Relaxed structures: NiO2

Biaxial strain was applied to NiO2 in the (0001) plane. Positive strain is tensile. The atoms and the rest of the lattice relaxed, so that the only stress is the imposed one.

NiO2 (P-3m1), -1% biaxial strain in the (0001) plane, relaxed in PBE+D3(BJ) (VASP):
{"group": "P-3m1", "cell": {"a": 2.79, "c": 4.429}, "sites": [["Ni", "1b", 0, 0, 0.5], ["O", "2d", "1/3", "2/3", 0.2842]]}

NiO2 (P-3m1), -0.5% biaxial strain in the (0001) plane, relaxed in PBE+D3(BJ) (VASP):
{"group": "P-3m1", "cell": {"a": 2.804, "c": 4.409}, "sites": [["Ni", "1b", 0, 0, 0.5], ["O", "2d", "1/3", "2/3", 0.2847]]}

NiO2 (P-3m1), +0.5% biaxial strain in the (0001) plane, relaxed in PBE+D3(BJ) (VASP):
{"group": "P-3m1", "cell": {"a": 2.832, "c": 4.374}, "sites": [["Ni", "1b", 0, 0, 0.5], ["O", "2d", "1/3", "2/3", 0.2858]]}

NiO2 (P-3m1), +1% biaxial strain in the (0001) plane, relaxed in PBE+D3(BJ) (VASP):
{"group": "P-3m1", "cell": {"a": 2.846, "c": 4.347}, "sites": [["Ni", "1b", 0, 0, 0.5], ["O", "2d", "1/3", "2/3", 0.2859]]}

NiO2 (P-3m1), +1% biaxial strain in the (0001) plane, other dimensions held, relaxed in PBE+D3(BJ) (VASP):
{"group": "P-3m1", "cell": {"a": 2.846, "c": 4.391}, "sites": [["Ni", "1b", 0, 0, 0.5], ["O", "2d", "1/3", "2/3", 0.2879]]}
